Relaxed structures: CdZn3Se3Te

One point defect at a time was put into CdZn3Se3Te: Zn vacancy; Zn-on-Te antisite. The perfect cell has 32 atoms. Its lattice was held, and the atoms relaxed.

CdZn3Se3Te (R3m), relaxed in r2SCAN+D4:
{"group": "R3m", "cell": {"a": 8.322, "c": 10.131}, "sites": [["Cd", "3a", 0, 0, 0.9886], ["Se", "9b", 0.0162, 0.5081, 0.2477], ["Te", "3a", 0, 0, 0.2594], ["Zn", "9b", 0.1722, 0.3444, 0.3363]]}

A neutral Zn vacancy in CdZn3Se3Te (R3m), 32-atom cell, relaxed in r2SCAN:
31
Lattice="0 0 -10.1824 8.3481 4.8198 -3.3941 0 -9.6396 -3.3941" pbc="T T T"
Se 6.167 -6.046 -16.061
Se 8.319 -2.318 -16.061
Se 6.318 -3.648 -12.721
Zn 2.214 -3.568 -10.26
Zn 4.197 -0.133 -10.26
Zn 6.21 -3.585 -10.209
Zn 0.046 -7.323 -10.138
Zn 6.365 3.621 -10.138
Cd 0.11 -0.063 -9.957
Te 0.027 -4.785 -9.422
Te 4.157 2.37 -9.422
Se 4.202 -4.745 -9.326
Se 2.314 -1.336 -9.297
Se 6.21 -1.267 -9.326
Zn 2.152 -8.337 -6.853
Zn 8.296 2.305 -6.853
Zn 4.184 -4.825 -6.814
Zn 6.27 -1.211 -6.814
Cd 0.017 -4.714 -6.64
Cd 4.091 2.343 -6.64
Te 3.952 -2.282 -6.221
Se 2.194 -6.045 -5.903
Se 0.04 -2.24 -5.869
Se 1.959 1.086 -5.869
Se 6.332 1.123 -5.903
Zn 1.993 -6.003 -3.416
Cd 4.136 -2.388 -3.435
Zn 6.195 1.275 -3.416
Se 1.985 -3.678 -2.563
Te 0.029 -0.017 -2.585
Se 4.177 0.12 -2.563

A neutral Zn vacancy in CdZn3Se3Te (R3m), 32-atom cell, relaxed in PBEsol:
31
Lattice="0 0 -10.1103 8.2908 4.7867 -3.3701 0 -9.5733 -3.3701" pbc="T T T"
Se 6.125 -5.998 -15.946
Se 8.257 -2.305 -15.946
Se 6.276 -3.623 -12.635
Zn 2.199 -3.532 -10.182
Zn 4.158 -0.138 -10.182
Zn 0.058 -7.283 -10.065
Zn 6.169 -3.562 -10.138
Zn 6.337 3.591 -10.065
Cd 0.111 -0.064 -9.896
Te 0.029 -4.758 -9.356
Te 4.135 2.354 -9.356
Se 4.171 -4.713 -9.255
Se 6.167 -1.256 -9.255
Se 2.293 -1.324 -9.185
Zn 2.142 -8.28 -6.812
Zn 4.153 -4.77 -6.754
Zn 6.208 -1.211 -6.754
Zn 8.242 2.285 -6.812
Cd 0.011 -4.678 -6.592
Cd 4.056 2.329 -6.592
Te 3.87 -2.234 -6.195
Se 2.175 -6.002 -5.864
Se 6.286 1.117 -5.864
Se 0.085 -2.21 -5.843
Se 1.956 1.032 -5.843
Zn 1.976 -5.962 -3.389
Cd 4.116 -2.376 -3.43
Zn 6.151 1.27 -3.389
Te 0.034 -0.019 -2.571
Se 1.977 -3.647 -2.543
Se 4.147 0.111 -2.543

A neutral Zn vacancy in CdZn3Se3Te (R3m), 32-atom cell, relaxed in r2SCAN+D4:
31
Lattice="0 0 -10.1306 8.3216 4.8045 -3.3769 0 -9.609 -3.3769" pbc="T T T"
Se 6.145 -6.022 -15.981
Se 8.288 -2.31 -15.981
Se 6.298 -3.636 -12.661
Zn 2.207 -3.556 -10.203
Zn 6.193 -3.575 -10.158
Zn 4.183 -0.134 -10.203
Zn 0.049 -7.302 -10.086
Zn 6.348 3.608 -10.086
Cd 0.115 -0.066 -9.893
Te 0.026 -4.771 -9.375
Te 4.145 2.363 -9.375
Se 4.191 -4.733 -9.282
Se 6.194 -1.263 -9.282
Se 2.312 -1.335 -9.221
Zn 2.144 -8.314 -6.822
Zn 4.168 -4.803 -6.781
Zn 6.244 -1.208 -6.781
Zn 8.272 2.3 -6.822
Cd 0.018 -4.691 -6.602
Cd 4.072 2.329 -6.602
Te 3.92 -2.263 -6.201
Se 2.188 -6.028 -5.877
Se 6.314 1.119 -5.877
Se 0.058 -2.219 -5.849
Se 1.951 1.059 -5.849
Zn 1.983 -5.984 -3.399
Cd 4.122 -2.38 -3.419
Zn 6.174 1.275 -3.399
Te 0.032 -0.018 -2.565
Se 1.978 -3.665 -2.548
Se 4.163 0.119 -2.548

A neutral Zn-on-Te antisite in CdZn3Se3Te (R3m), 32-atom cell, spin-polarized, relaxed in r2SCAN:
{"group": "R3m", "cell": {"a": 16.696, "c": 10.182}, "sites": [["Cd", "3a", 0, 0, 0.9848], ["Cd", "9b", 0.002, 0.501, 0.0123], ["Se", "9b", 0.0782, 0.1564, 0.4247], ["Se", "9b", 0.171, 0.0855, 0.0793], ["Se", "18c", 0.0072, 0.2552, 0.7547], ["Te", "9b", 0.1676, 0.3353, 0.0737], ["Zn", "3a", 0, 0, 0.7111], ["Zn", "9b", 0.0849, 0.1698, 0.6783], ["Zn", "9b", 0.1583, 0.0791, 0.3281], ["Zn", "18c", 0.0855, 0.4139, 0.6644]]}

A neutral Zn-on-Te antisite in CdZn3Se3Te (R3m), 32-atom cell, spin-polarized, relaxed in PBEsol:
{"group": "R3m", "cell": {"a": 16.582, "c": 10.11}, "sites": [["Cd", "3a", 0, 0, 0.0162], ["Cd", "9b", 0.1678, 0.3356, 0.3212], ["Se", "9b", 0.0854, 0.1708, 0.9204], ["Se", "9b", 0.1564, 0.0782, 0.5745], ["Se", "18c", 0.0856, 0.4121, 0.9119], ["Te", "9b", 0.0018, 0.5009, 0.2597], ["Zn", "3a", 0, 0, 0.2884], ["Zn", "9b", 0.0791, 0.1583, 0.6721], ["Zn", "9b", 0.1703, 0.0851, 0.3228], ["Zn", "18c", 0.0053, 0.2529, 0.0021]]}

A neutral Zn-on-Te antisite in CdZn3Se3Te (R3m), 32-atom cell, spin-polarized, relaxed in r2SCAN+D4:
{"group": "R3m", "cell": {"a": 16.643, "c": 10.131}, "sites": [["Cd", "3a", 0, 0, 0.0202], ["Cd", "9b", 0.1677, 0.3354, 0.3203], ["Se", "9b", 0.0852, 0.1703, 0.921], ["Se", "9b", 0.1562, 0.0781, 0.5748], ["Se", "18c", 0.0854, 0.4114, 0.9118], ["Te", "9b", 0.0021, 0.5011, 0.2594], ["Zn", "3a", 0, 0, 0.2914], ["Zn", "9b", 0.0791, 0.1581, 0.6723], ["Zn", "9b", 0.1699, 0.0849, 0.3212], ["Zn", "18c", 0.005, 0.2526, 0.0018]]}
